Crystal record: NiAu8 (I4/mmm)

The starting structure is a calculated one from the Open Quantum Materials Database.

How was it computed?
The geometry is from PBEsol (VASP, 450 eV cutoff) under symmetry constraints. Single-point runs followed with the hybrid HSE06 (VASP). Values from the machine-learned potential MACE-MPA-0 follow a separate relaxation.

Computing times, on virtual CPUs of a shared AMD EPYC server
Method | k-points | One run
PBEsol (VASP) | 8×8×8 | not given
r2SCAN (GPAW) | 8×8×8 | 8.2 min on 8 CPUs
mBEEF (VASP) | 8×8×8 | not given
HSE06 (VASP) | 8×8×8 | not given
MACE-MPA-0 | n/a | under 1 s on 1 CPU
One run is the wall time to compute the 9-atom cell from scratch, at fixed geometry with those k-points, plus any analysis of its bands, orbitals and charges, which differs between methods. HSE06 (VASP) takes its exact exchange from every second k-point along each axis.

The properties listed below are for a state with no moment on Ni. HSE06 tends to make a metal's bands too wide and its moments too large, so a GGA is often nearer to measurement. The density of states is a broadened average over interpolated bands, and can be 20% or more from the value at the Fermi level itself.

Where are the atoms?
Tetragonal, I4/mmm (No. 139), with a = 8.570 Å, c = 3.993 Å
Ni 2a (0, 0, 0)
Au 8h (0.338, 0.338, 0), 8i (0, 0.329, 0)

What does the calculation predict?
Property | PBEsol | HSE06 | MACE-MPA-0
Formation energy (eV/atom) | 0.027 | n/a | 0.040
Volume per atom (Å³) | 16.30 | n/a | 17.30
Bulk modulus (GPa) | n/a | n/a | 139
Density of states at E_F (states/eV per atom) | 0.38 | 0.26 | n/a
Highest phonon at Γ (cm⁻¹) | 153 | n/a | 132

It has no band gap in PBEsol, and the states at the Fermi level are mainly Au d and Ni d. It has none in HSE06 either.

What is known of its stability?
At 0 K, PBEsol finds no imaginary vibration at the zone centre. In PBEsol it is unstable against its elements.